Relaxed structures: Hf2Zr2Ti3N7

Biaxial strain was applied to Hf2Zr2Ti3N7 in the (0001) plane. Positive strain is tensile. The atoms and the rest of the lattice relaxed, so that the only stress is the imposed one.

Hf2Zr2Ti3N7 (R3m), -0.75% biaxial strain in the (0001) plane, relaxed in LDA (VASP):
{"group": "R3m", "cell": {"a": 3.072, "c": 53.11}, "sites": [["Hf", "3a", 0, 0, 0.2164], ["Hf", "3a", 0, 0, 0.4998], ["N", "3a", 0, 0, 0.1422], ["N", "3a", 0, 0, 0.2851], ["N", "3a", 0, 0, 0.4313], ["N", "3a", 0, 0, 0.574], ["N", "3a", 0, 0, 0.7135], ["N", "3a", 0, 0, 0.8581], ["N", "3a", 0, 0, 0.9957], ["Ti", "3a", 0, 0, 0.6405], ["Ti", "3a", 0, 0, 0.7863], ["Ti", "3a", 0, 0, 0.9299], ["Zr", "3a", 0, 0, 0.0724], ["Zr", "3a", 0, 0, 0.3547]]}

Hf2Zr2Ti3N7 (R3m), +0.75% biaxial strain in the (0001) plane, relaxed in LDA (VASP):
{"group": "R3m", "cell": {"a": 3.118, "c": 52.447}, "sites": [["Hf", "3a", 0, 0, 0.5003], ["Hf", "3a", 0, 0, 0.7835], ["N", "3a", 0, 0, 0.0041], ["N", "3a", 0, 0, 0.1419], ["N", "3a", 0, 0, 0.2865], ["N", "3a", 0, 0, 0.4261], ["N", "3a", 0, 0, 0.5688], ["N", "3a", 0, 0, 0.7149], ["N", "3a", 0, 0, 0.8576], ["Ti", "3a", 0, 0, 0.07], ["Ti", "3a", 0, 0, 0.2137], ["Ti", "3a", 0, 0, 0.3596], ["Zr", "3a", 0, 0, 0.6453], ["Zr", "3a", 0, 0, 0.9275]]}

Hf2Zr2Ti3N7 (R3m), +1.5% biaxial strain in the (0001) plane, relaxed in LDA (VASP):
{"group": "R3m", "cell": {"a": 3.142, "c": 52.112}, "sites": [["Hf", "3a", 0, 0, 0.5004], ["Hf", "3a", 0, 0, 0.7835], ["N", "3a", 0, 0, 0.004], ["N", "3a", 0, 0, 0.1419], ["N", "3a", 0, 0, 0.2865], ["N", "3a", 0, 0, 0.4262], ["N", "3a", 0, 0, 0.5689], ["N", "3a", 0, 0, 0.7149], ["N", "3a", 0, 0, 0.8576], ["Ti", "3a", 0, 0, 0.0699], ["Ti", "3a", 0, 0, 0.2138], ["Ti", "3a", 0, 0, 0.3597], ["Zr", "3a", 0, 0, 0.6454], ["Zr", "3a", 0, 0, 0.9275]]}

Hf2Zr2Ti3N7 (R3m), +1.5% biaxial strain in the (0001) plane, other dimensions held, relaxed in LDA (VASP):
{"group": "R3m", "cell": {"a": 3.142, "c": 52.778}, "sites": [["Hf", "3a", 0, 0, 0.5003], ["Hf", "3a", 0, 0, 0.7835], ["N", "3a", 0, 0, 0.0039], ["N", "3a", 0, 0, 0.1419], ["N", "3a", 0, 0, 0.2865], ["N", "3a", 0, 0, 0.4263], ["N", "3a", 0, 0, 0.5689], ["N", "3a", 0, 0, 0.7149], ["N", "3a", 0, 0, 0.8575], ["Ti", "3a", 0, 0, 0.0699], ["Ti", "3a", 0, 0, 0.2138], ["Ti", "3a", 0, 0, 0.3596], ["Zr", "3a", 0, 0, 0.6453], ["Zr", "3a", 0, 0, 0.9275]]}
